Relaxed structures: Ni

In pure Ni, a fraction x of the Ni atoms was replaced by Cu. Every composition used one cell of 4 atoms, and the atoms and the lattice relaxed.

Ni (Fm-3m), spin-polarized, relaxed in RPBE (Quantum ESPRESSO):
{"group": "Fm-3m", "cell": {"a": 3.552}, "sites": [["Ni", "4a", 0, 0, 0]]}

CuNi3 (Pm-3m), spin-polarized, relaxed in PBE (VASP):
{"group": "Pm-3m", "cell": {"a": 3.543}, "sites": [["Cu", "1a", 0, 0, 0], ["Ni", "3c", 0, 0.5, 0.5]]}

CuNi (P4/mmm), spin-polarized, relaxed in PBE (VASP):
{"group": "P4/mmm", "cell": {"a": 2.509, "c": 3.61}, "sites": [["Cu", "1a", 0, 0, 0], ["Ni", "1d", 0.5, 0.5, 0.5]]}

CuNi (P4/mmm), spin-polarized, relaxed in RPBE (Quantum ESPRESSO):
{"group": "P4/mmm", "cell": {"a": 2.537, "c": 3.632}, "sites": [["Cu", "1a", 0, 0, 0], ["Ni", "1d", 0.5, 0.5, 0.5]]}

CuNi (P4/mmm), spin-polarized, relaxed in r2SCAN (VASP):
{"group": "P4/mmm", "cell": {"a": 2.487, "c": 3.533}, "sites": [["Cu", "1a", 0, 0, 0], ["Ni", "1d", 0.5, 0.5, 0.5]]}

Cu3Ni (Pm-3m), relaxed in PBE (VASP):
{"group": "Pm-3m", "cell": {"a": 3.598}, "sites": [["Cu", "3d", 0, 0, 0.5], ["Ni", "1b", 0.5, 0.5, 0.5]]}
